Relaxed structures: Cu3Nb2O8

Films of Cu3Nb2O8 with (001) faces were cut to different thicknesses. Each has the bulk's composition, and bare surfaces. The in-plane lattice was held at the bulk's, and all atoms relaxed.

The (001) surface of Cu3Nb2O8 (P-1), 5.8 Å film, spin-polarized, not the ground state, relaxed in r2SCAN:
13
Lattice="5.4681 -0.002 0 -2.0945 4.7426 0 0 0 17.621" pbc="T T F"
O 4.192 0.573 6.302
O 1.582 2.498 6.404
Cu -0.147 1.975 6.662
Nb 2.429 3.826 7.316
O -1.179 3.342 7.511
O 0.016 0.673 8.742
Cu -0.375 4.624 8.81
O 1.327 3.832 8.879
O 2.522 1.163 10.11
Nb 4.383 0.677 10.305
Cu 1.491 2.531 10.959
O -0.238 2.007 11.217
O 2.62 3.931 11.319

The (001) surface of Cu3Nb2O8 (P-1), 5.8 Å film, spin-polarized, not the ground state, relaxed in PBEsol (doubtful):
13
Lattice="5.4311 -0.0001 0 -2.0787 4.7497 0 0 0 17.621" pbc="T T F"
O 4.332 0.762 6.206
O 1.728 2.699 6.312
Cu -0.006 2.19 6.497
Nb 2.528 4.041 7.237
O -1.037 3.482 7.444
O 1.311 3.983 8.753
Cu -0.371 4.632 8.81
O 0.025 0.531 8.867
O 2.373 1.031 10.177
Nb 4.239 0.473 10.383
Cu 1.342 2.324 11.124
O -0.392 1.815 11.309
O 2.436 3.752 11.415

The (001) surface of Cu3Nb2O8 (P-1), 11.5 Å film, spin-polarized, not the ground state, relaxed in r2SCAN:
26
Lattice="5.4681 -0.002 0 -2.0945 4.7426 0 0 0 23.3779" pbc="T T F"
O 1.823 2.663 5.879
O 4.876 0.815 6.317
Cu 0.249 2.354 6.995
Nb 2.576 3.882 6.991
O -1.278 3.287 7.754
O 1.199 3.641 8.307
Cu -0.362 4.567 8.884
O 0.263 0.924 9.384
O 2.811 1.147 9.803
Cu 1.342 2.376 10.204
Nb 4.361 0.874 10.793
O -0.437 2.857 10.909
O 2.346 3.76 11.148
O 0.717 0.627 12.23
O 3.5 1.53 12.469
Nb -1.298 3.513 12.584
Cu 1.72 2.011 13.174
O 0.252 3.24 13.575
O 2.8 3.463 13.994
Cu 1.33 4.562 14.493
O 1.864 0.746 15.071
O 4.341 1.1 15.624
Nb 0.487 0.505 16.387
Cu 2.814 2.033 16.383
O 3.655 3.57 17.061
O 1.24 1.724 17.499

The (001) surface of Cu3Nb2O8 (P-1), 11.5 Å film, spin-polarized, not the ground state, relaxed in PBEsol:
26
Lattice="5.4311 -0.0001 0 -2.0787 4.7497 0 0 0 23.3779" pbc="T T F"
O 1.863 2.762 5.847
O 4.914 0.879 6.319
Cu 0.315 2.426 6.969
Nb 2.604 3.959 6.996
O -1.219 3.325 7.741
O 1.229 3.69 8.311
Cu -0.33 4.605 8.882
O 0.278 0.935 9.381
O 2.802 1.161 9.814
Cu 1.348 2.393 10.213
Nb 4.356 0.883 10.811
O -0.43 2.86 10.906
O 2.351 3.768 11.147
O 0.693 0.627 12.231
O 3.473 1.535 12.472
Nb -1.313 3.512 12.567
Cu 1.695 2.003 13.165
O 0.241 3.234 13.564
O 2.765 3.461 13.997
Cu 1.295 4.54 14.496
O 1.815 0.705 15.067
O 4.263 1.07 15.637
Nb 0.439 0.436 16.382
Cu 2.728 1.969 16.409
O 3.56 3.516 17.059
O 1.18 1.633 17.531

The (001) surface of Cu3Nb2O8 (P-1), 11.5 Å film, spin-polarized, not the ground state, relaxed in HSE06:
26
Lattice="5.453 0.0102 0 -2.0781 4.7517 0 0 0 23.3779" pbc="T T F"
O 1.8 2.767 5.773
O 4.819 0.881 6.259
Cu 0.209 2.439 6.873
Nb 2.543 3.957 6.899
O -1.292 3.38 7.649
O 1.188 3.684 8.208
Cu -0.353 4.606 8.843
O 0.277 0.947 9.409
O 2.832 1.156 9.786
Cu 1.355 2.398 10.189
Nb 4.358 0.895 10.791
O -0.422 2.854 10.932
O 2.351 3.799 11.122
O 0.713 0.607 12.256
O 3.487 1.553 12.446
Nb -1.294 3.511 12.587
Cu 1.709 2.008 13.189
O 0.232 3.251 13.592
O 2.787 3.46 13.968
Cu 1.339 4.552 14.535
O 1.876 0.722 15.17
O 4.356 1.027 15.729
Nb 0.522 0.449 16.479
Cu 2.855 1.968 16.505
O 3.698 3.536 17.119
O 1.264 1.64 17.605

The (001) surface of Cu3Nb2O8 (P-1), 17.3 Å film, spin-polarized, not the ground state, relaxed in r2SCAN:
39
Lattice="5.4681 -0.002 0 -2.0945 4.7426 0 0 0 29.1348" pbc="T T F"
O 1.805 2.639 5.867
O 4.857 0.792 6.307
Cu 0.231 2.331 6.983
Nb 2.558 3.858 6.979
O -1.296 3.264 7.744
O 1.181 3.617 8.295
Cu -0.379 4.546 8.871
O 0.248 0.901 9.383
O 2.795 1.127 9.784
Cu 1.326 2.351 10.194
Nb 4.338 0.847 10.786
O -0.447 2.84 10.905
O 2.322 3.737 11.137
O 0.673 0.603 12.246
O 3.473 1.514 12.44
Nb -1.312 3.483 12.567
Cu 1.676 1.968 13.186
O 0.212 3.26 13.594
O 2.774 3.382 13.989
Cu 1.344 4.506 14.567
O 2.008 0.886 15.145
O 4.57 1.008 15.541
Cu 3.105 2.301 15.949
Nb 0.626 0.787 16.567
O 1.309 2.755 16.694
O -1.359 3.667 16.889
O 2.46 0.532 17.998
O -0.239 1.43 18.23
Nb 0.444 3.422 18.348
Cu 3.456 1.918 18.941
O 1.987 3.141 19.351
O -0.934 3.369 19.752
Cu 3.066 4.465 20.264
O 3.601 0.652 20.84
O 0.61 1.006 21.391
Nb 2.224 0.41 22.156
Cu 4.551 1.937 22.151
O -0.075 3.477 22.828
O 2.977 1.63 23.268

The (001) surface of Cu3Nb2O8 (P-1), 17.3 Å film, spin-polarized, not the ground state, relaxed in PBEsol:
39
Lattice="5.4311 -0.0001 0 -2.0787 4.7497 0 0 0 29.1348" pbc="T T F"
O 1.866 2.763 5.843
O 4.917 0.882 6.318
Cu 0.318 2.43 6.965
Nb 2.607 3.961 6.993
O -1.217 3.329 7.74
O 1.231 3.694 8.308
Cu -0.326 4.611 8.877
O 0.284 0.937 9.39
O 2.807 1.167 9.806
Cu 1.352 2.393 10.213
Nb 4.354 0.881 10.813
O -0.419 2.868 10.914
O 2.346 3.769 11.148
O 0.663 0.626 12.257
O 3.466 1.545 12.453
Nb -1.305 3.506 12.562
Cu 1.668 1.981 13.182
O 0.229 3.288 13.593
O 2.758 3.394 14.006
Cu 1.336 4.513 14.567
O 1.993 0.883 15.129
O 4.522 0.989 15.542
Cu 3.083 2.296 15.953
Nb 0.625 0.772 16.573
O 1.285 2.732 16.682
O -1.343 3.651 16.878
O 2.405 0.508 17.987
O -0.261 1.409 18.221
Nb 0.397 3.397 18.322
Cu 3.399 1.884 18.921
O 1.944 3.11 19.329
O -0.964 3.34 19.745
Cu 2.999 4.416 20.258
O 3.52 0.583 20.827
O 0.537 0.948 21.395
Nb 2.144 0.317 22.142
Cu 4.433 1.847 22.169
O -0.166 3.395 22.817
O 2.885 1.514 23.292

The (001) surface of Cu3Nb2O8 (P-1), 17.3 Å film, spin-polarized, not the ground state, relaxed in HSE06:
39
Lattice="5.453 0.0102 0 -2.0781 4.7517 0 0 0 29.1348" pbc="T T F"
O 1.779 2.768 5.731
O 4.798 0.881 6.221
Cu 0.188 2.439 6.832
Nb 2.521 3.957 6.858
O -1.313 3.381 7.609
O 1.167 3.683 8.166
Cu -0.373 4.606 8.801
O 0.258 0.942 9.381
O 2.813 1.155 9.742
Cu 1.336 2.391 10.157
Nb 4.333 0.886 10.757
O -0.436 2.854 10.904
O 2.322 3.794 11.089
O 0.661 0.599 12.243
O 3.454 1.556 12.389
Nb -1.314 3.497 12.547
Cu 1.662 1.975 13.183
O 0.191 3.288 13.577
O 2.763 3.392 13.958
Cu 1.35 4.522 14.567
O 2.015 0.899 15.176
O 4.588 1.003 15.557
Cu 3.117 2.317 15.952
Nb 0.64 0.784 16.588
O 1.324 2.735 16.745
O -1.335 3.682 16.892
O 2.456 0.498 18.046
O -0.238 1.427 18.231
Nb 0.445 3.405 18.378
Cu 3.443 1.9 18.978
O 1.965 3.136 19.393
O -0.933 3.339 19.754
Cu 3.073 4.437 20.334
O 3.611 0.608 20.968
O 0.638 0.901 21.526
Nb 2.257 0.335 22.277
Cu 4.59 1.852 22.303
O -0.02 3.41 22.914
O 2.999 1.524 23.404
